Orthorhombic HfZr5FeAs2 from first principles

This crystal was modelled from Zr6FeAs2 (P-62m) by replacing 16.7% of the Zr by Hf in an ordered pattern.

How was it computed?
r2SCAN: meta-GGA DFT, gave the structure
PBEsol: plane-wave DFT, relaxed for itself
PET-OMat-S: machine-learned potential, relaxed for itself

Computing times, on virtual CPUs of a shared AMD EPYC server
Method | k-points | One run
r2SCAN | 5×5×9 | 1.7 min on 1 CPU
PBEsol | 5×5×9 | 74 s on 1 CPU
PET-OMat-S | n/a | under 1 s on 1 CPU
PBEsol+DMFT (w2dynamics) | 10×6×6 | not given
One run is the wall time to compute the 9-atom cell from scratch, at fixed geometry with those k-points, plus any analysis of its bands, orbitals and charges, which differs between methods. DMFT's k-points and times are for primitive cells, which can have fewer atoms, and one run covers its bands and all the iterations of its loop.

r2SCAN: This metal's shear constants change too much with the k-mesh or smearing to give. The properties listed below are for a state with no moment on Fe. The density of states is a broadened average over interpolated bands, and can be 20% or more from the value at the Fermi level itself.

Where are the atoms?
data_HfZr5FeAs2
_symmetry_space_group_name_H-M 'Amm2'
_symmetry_Int_Tables_number 38
_cell_length_a 3.567
_cell_length_b 13.044
_cell_length_c 7.445
_cell_angle_alpha 90
_cell_angle_beta 90
_cell_angle_gamma 90
loop_
_atom_site_label
_atom_site_fract_x
_atom_site_fract_y
_atom_site_fract_z
Fe1 0 0 0.018
As1 0.5 0.165 0.4981
Hf1 0 0 0.408
Zr1 0 0.2937 0.2909
Zr2 0.5 0 0.7542
Zr3 0.5 0.1242 0.1209

What is known of its stability?
At 0 K, PBEsol finds no imaginary vibration at the zone centre. Its r2SCAN energy of mixing from Zr6FeAs2 and Hf6FeAs2 in the P-62m structure is +13 meV/atom.

What does the calculation predict?
Property | r2SCAN | PBEsol | PET-OMat-S
Formation energy (eV/atom) | −0.684 | −0.732 | −0.668
Volume per atom (Å³) | 19.24 | 18.63 | 19.33
Bulk modulus (GPa) | 128 | 137 | 119
Density of states within 0.4 eV of E_F (states/eV per atom) | 0.81 | 0.87 | n/a
Shear modulus (GPa) | n/a | 67 | 60
Debye temperature from elasticity (K) | n/a | 354 | 337

It has no band gap in r2SCAN. Dynamical mean-field theory (PBEsol+DMFT in w2dynamics; U = 6.6 eV and J = 0.82 eV on Fe d; a static U of 2 eV on As p) describes the paramagnet at 600 K. Such results depend on U and J, and some true Mott insulators stay metals. The paramagnet is a Fermi liquid. It has a mass enhancement of 1.1 and no large unscreened d moment.